Relaxed structures: CdI2

Biaxial strain was applied to a sheet of CdI2 in its plane. Positive strain is tensile. Only the atoms relaxed in the strained cells.

A sheet of CdI2, +0.75% biaxial strain in its plane, relaxed in PBEsol (ABINIT):
3
Lattice="4.2523 0 0 -2.1261 3.6826 0 0 0 16.4648" pbc="T T F"
I 2.126 1.228 6.542
Cd 0 0 8.232
I 0 2.455 9.923

A sheet of CdI2, +1.5% biaxial strain in its plane, relaxed in PBEsol (ABINIT):
3
Lattice="4.2839 0 0 -2.142 3.71 0 0 0 16.4648" pbc="T T F"
I 2.142 1.237 6.556
Cd 0 0 8.232
I 0 2.473 9.909

A sheet of CdI2, +2.25% biaxial strain in its plane, relaxed in PBEsol (ABINIT):
3
Lattice="4.3156 0 0 -2.1578 3.7374 0 0 0 16.4648" pbc="T T F"
I 2.158 1.246 6.57
Cd 0 0 8.232
I 0 2.492 9.895
